Computed properties of SnVN2 (R-3m)

SnVN2 was built from PbTiN2 (R-3m; itself made from ScN by substitution) by replacing Ti by V, then replacing Pb by Sn.

We optimised the atoms and lattice with plane-wave PBEsol in VASP, keeping the symmetry. For comparison we relaxed it with the machine-learned potential PET-OMat-S.

Computing times, on virtual CPUs of a shared server
Method | k-points | One run
PBEsol (VASP) | 13×13×13 | 2.7 min on 2 CPUs
r2SCAN (VASP) | 13×13×13 | 9.1 min on 2 CPUs
PET-OMat-S | n/a | under 1 s on 1 CPU
One run is the wall time to compute the 4-atom cell from scratch, at fixed geometry with those k-points, plus any analysis of its bands, orbitals and charges, which differs between methods.

A machine-learned potential finds that this structure, once disturbed, distorts and gains at least 170 meV per atom. The density of states is a broadened average over interpolated bands, and can be 20% or more from the value at the Fermi level itself. The Fermi velocity is from interpolated bands, which at times puts it 10 to 20% too low.

The crystal is trigonal, R-3m (No. 166, hexagonal axes), with a = 2.933 Å, c = 18.956 Å. Its sites are N 6c (0, 0, 0.2776); V 3a (0, 0, 0); Sn 3b (0, 0, 1/2).

Formation energy (eV/atom): PBEsol gives −0.252, PET-OMat-S gives −0.147
Volume per atom (Å³): PBEsol gives 11.77, PET-OMat-S gives 12.28
Density of states at E_F (states/eV per atom): PBEsol gives 0.36
Mean Fermi velocity (10⁵ m/s): PBEsol gives 4.6

It has no band gap in PBEsol, and the states at the Fermi level are mainly V d. In GPAW, PBEsol gives a formation energy of −0.187 eV/atom.

At 0 K, PET-OMat-S finds it unstable against strain.